Hexagonal CrFePd2P2 from first principles

CrFePd2P2 was built from CrFeNi2P2 (P-62m; itself made from MnNiP by substitution) by replacing Ni by Pd.

Method
Quantum ESPRESSO relaxed the cell in PBE, with GBRV 1.5 ultrasoft PBE pseudopotentials, cutoffs of 45 Ry for the orbitals and 360 Ry for the density, and Gaussian smearing of 0.1 eV. A copy was also relaxed with the machine-learned potential PET-OMat-S.

Computing times, on virtual CPUs of a shared server
Method | k-points | One run
PBE (Quantum ESPRESSO) | 6×6×5 | 5.1 min on 16 CPUs
PET-OMat-S | n/a | under 1 s on 1 CPU
One run is the wall time to compute the 18-atom cell from scratch, at fixed geometry with those k-points, plus any analysis of its bands, orbitals and charges, which differs between methods.

A machine-learned potential finds that this structure, once disturbed, distorts and gains at least 13 meV per atom. The density of states is a broadened average over interpolated bands, and can be 20% or more from the value at the Fermi level itself. The formation energy's elemental references include orthorhombic P. The spins were started parallel, and another order may lie lower.

Properties
Method | Formation energy (eV/atom) | Spin moment per atom (μB) | Volume per atom (Å³) | Density of states within 0.4 eV of E_F (states/eV per atom)
PBE | −0.274 | 0.85 | 13.80 | 0.71
PET-OMat-S | −0.288 | n/a | 13.76 | n/a

It has no band gap in PBE, and the states at the Fermi level are mainly Fe d and Cr d.

Stability
At 0 K, PET-OMat-S finds it unstable, with imaginary vibration at the zone centre (down to 39i cm⁻¹).

Structure
{"space_group": "P-62m (No. 189)", "abc_angstrom": [6.322, 6.322, 7.177], "angles": [90, 90, 120], "sites": [["P", "1a", 0, 0, 0], ["P", "4h", 0.3333, 0.6667, 0.2587], ["P", "1b", 0, 0, 0.5], ["Cr", "3g", 0, 0.6117, 0.5], ["Fe", "3f", 0, 0.6066, 0], ["Pd", "6i", 0, 0.2705, 0.2415]]}